Fe3Co2Pt4Ni3 (P2/m)

The starting structure is that of FePt2Ni (P4/mmm), with 1/3 of the Pt replaced by Co in one ordered arrangement.

PBEsol: plane-wave DFT (our DFT code), gave the structure
HSE06: hybrid DFT (our DFT code), at the PBEsol geometry
PET-OMat-S: machine-learned potential, relaxed for itself

Computing times, on virtual CPUs of a shared AMD EPYC server
Method | k-points | One run
PBEsol (our DFT code) | 6×9×4 | 80 s on 2 CPUs
r2SCAN (VASP) | 6×9×4 | not given
HSE06 (our DFT code) | 6×9×4 | 1.7 min on 16 CPUs
PET-OMat-S | n/a | under 1 s on 1 CPU
PBEsol+DMFT (w2dynamics) | 10×8×4 | not given
One run is the wall time to compute the 12-atom cell from scratch, at fixed geometry with those k-points, plus any analysis of its bands, orbitals and charges, which differs between methods. DMFT's k-points and times are for primitive cells, which can have fewer atoms, and one run covers its bands and all the iterations of its loop.

HSE06 tends to make a metal's bands too wide and its moments too large, so a GGA is often nearer to measurement. The density of states is a broadened average over interpolated bands, and can be 20% or more from the value at the Fermi level itself. Bulk Fe3Co2Pt4Ni3 was computed with parallel spins. At its relaxed geometry under PBEsol, the lower of two antiparallel starts ends about 20 meV per magnetic atom higher, and no other order was tried.

{"space_group": "P2/m (No. 10)", "abc_angstrom": [5.211, 3.652, 8.14], "angles": [90, 106.57, 90], "sites": [["Fe", "1a", 0, 0, 0], ["Fe", "2m", 0.668, 0, 0.3266], ["Co", "2n", 0.829, 0.5, 0.1643], ["Ni", "2n", 0.3272, 0.5, 0.1615], ["Ni", "1f", 0, 0.5, 0.5], ["Pt", "2m", 0.1515, 0, 0.3253], ["Pt", "1h", 0.5, 0.5, 0.5], ["Pt", "1d", 0.5, 0, 0]]}

Property | PBEsol | HSE06 | PET-OMat-S
Formation energy (eV/atom) | −0.146 | n/a | −0.171
Spin moment per atom (μB) | 1.31 | 1.55 | n/a
Volume per atom (Å³) | 12.37 | n/a | 12.84
Bulk modulus (GPa) | n/a | n/a | 147
Density of states within 0.4 eV of E_F (states/eV per atom) | 0.82 | 0.20 | n/a

It has no band gap in PBEsol, and the states at the Fermi level are mainly Co d, Fe d, Ni d and Pt d. It has none in HSE06 either. The force field EAM disagrees on the bulk modulus, giving 192 GPa. Dynamical mean-field theory (PBEsol+DMFT in w2dynamics; U = 7.3 eV and J = 0.88 eV on Co d; U = 6.6 eV and J = 0.82 eV on Fe d; U = 8.5 eV and J = 0.93 eV on Ni d) describes the paramagnet at 600 K. Such results depend on U and J. The paramagnet is a bad metal, in which d electrons of Fe scatter too strongly to form quasiparticles, so it has no mass enhancement. It has unscreened d moments of up to 2.6 μB.

At 0 K, PET-OMat-S finds no imaginary vibration in a supercell of 48 atoms.